Relaxed structures: Sc2ZnO4

In Sc2ZnO4, one Sc atom in 8 (4-fold site) was replaced by Al or Ti. All runs used one cell of 28 atoms, in which the atoms and the lattice relaxed.

Al substituting for Sc (4-fold site) in Sc2ZnO4 (R3m), 1 in 8, relaxed in r2SCAN:
28
Lattice="-3.0902 5.3524 0 3.0902 5.3524 0 0 -3.5682 -9.764" pbc="T T T"
Sc -1.532 -0.884 -9.711
Sc 1.532 -0.884 -9.711
Sc 0 1.769 -9.711
O 0 -1.686 -8.588
O -1.461 0.843 -8.588
O 1.461 0.843 -8.588
O 0 3.568 -8.497
Zn 0 7.136 -7.976
Zn 0 0 -7.339
Al 0 3.568 -6.676
O 0 1.825 -6.096
O -1.509 4.44 -6.096
O 1.509 4.44 -6.096
O 0 7.136 -6.002
Sc -1.52 6.259 -4.916
Sc 1.52 6.259 -4.916
Sc 0 8.892 -4.916
O 0 0 -3.837
O -1.641 2.621 -3.736
O 1.641 2.621 -3.736
O 0 5.464 -3.736
Zn 0 3.568 -3.108
Zn 0 7.136 -2.458
Sc 0 0 -1.801
O 0 3.568 -1.08
O -1.457 6.295 -1.142
O 1.457 6.295 -1.142
O 0 8.819 -1.142

Al substituting for Sc (4-fold site) in Sc2ZnO4 (R3m), 1 in 8, relaxed in PBEsol:
28
Lattice="-3.0827 5.3394 0 3.0827 5.3394 0 0 -3.5596 -9.7205" pbc="T T T"
Sc -1.528 -0.882 -9.67
Sc 1.528 -0.882 -9.67
Sc 0 1.764 -9.67
O 0 -1.685 -8.554
O -1.459 0.843 -8.554
O 1.459 0.843 -8.554
O 0 3.56 -8.469
Zn 0 7.119 -7.941
Zn 0 0 -7.303
Al 0 3.56 -6.645
O 0 1.814 -6.064
O -1.511 4.432 -6.064
O 1.511 4.432 -6.064
O 0 7.119 -5.971
Sc -1.518 6.243 -4.892
Sc 1.518 6.243 -4.892
Sc 0 8.872 -4.892
O 0 0 -3.816
O -1.635 2.616 -3.723
O 1.635 2.616 -3.723
O 0 5.447 -3.723
Zn 0 3.56 -3.095
Zn 0 7.119 -2.447
Sc 0 0 -1.79
O 0 3.56 -1.074
O -1.455 6.279 -1.137
O 1.455 6.279 -1.137
O 0 8.8 -1.137

Ti substituting for Sc (4-fold site) in Sc2ZnO4 (R3m), 1 in 8, spin-polarized, relaxed in r2SCAN:
28
Lattice="-3.1095 5.3857 0 3.1095 5.3857 0 0 -3.5905 -9.8255" pbc="T T T"
Sc -1.54 -0.889 -9.797
Sc 1.54 -0.889 -9.797
Sc 0 1.779 -9.797
O 0 -1.699 -8.66
O -1.471 0.85 -8.66
O 1.471 0.85 -8.66
O 0 3.59 -8.66
Zn 0 7.181 -8.024
Zn 0 0 -7.396
Ti 0 3.59 -6.688
O 0 1.734 -6.11
O -1.607 4.519 -6.11
O 1.607 4.519 -6.11
O 0 7.181 -6.024
Sc -1.533 6.296 -4.913
Sc 1.533 6.296 -4.913
Sc 0 8.951 -4.913
O 0 0 -3.819
O -1.641 2.643 -3.76
O 1.641 2.643 -3.76
O 0 5.485 -3.76
Zn 0 3.59 -3.106
Zn 0 7.181 -2.47
Sc 0 0 -1.793
O -1.463 6.336 -1.168
O 1.463 6.336 -1.168
O 0 8.87 -1.168
O 0 3.59 -1.098

Ti substituting for Sc (4-fold site) in Sc2ZnO4 (R3m), 1 in 8, spin-polarized, relaxed in PBEsol:
28
Lattice="-3.0988 5.3673 0 3.0988 5.3673 0 0 -3.5782 -9.7747" pbc="T T T"
Sc -1.535 -0.886 -9.746
Sc 1.535 -0.886 -9.746
Sc 0 1.772 -9.746
O 0 -1.695 -8.613
O -1.468 0.847 -8.613
O 1.468 0.847 -8.613
O 0 3.578 -8.606
Zn 0 7.156 -7.983
Zn 0 0 -7.359
Ti 0 3.578 -6.654
O 0 1.745 -6.08
O -1.588 4.495 -6.08
O 1.588 4.495 -6.08
O 0 7.156 -5.992
Sc -1.526 6.275 -4.887
Sc 1.526 6.275 -4.887
Sc 0 8.919 -4.887
O 0 0 -3.805
O -1.634 2.635 -3.742
O 1.634 2.635 -3.742
O 0 5.465 -3.742
Zn 0 3.578 -3.091
Zn 0 7.156 -2.455
Sc 0 0 -1.787
O -1.46 6.313 -1.16
O 1.46 6.313 -1.16
O 0 8.843 -1.16
O 0 3.578 -1.09
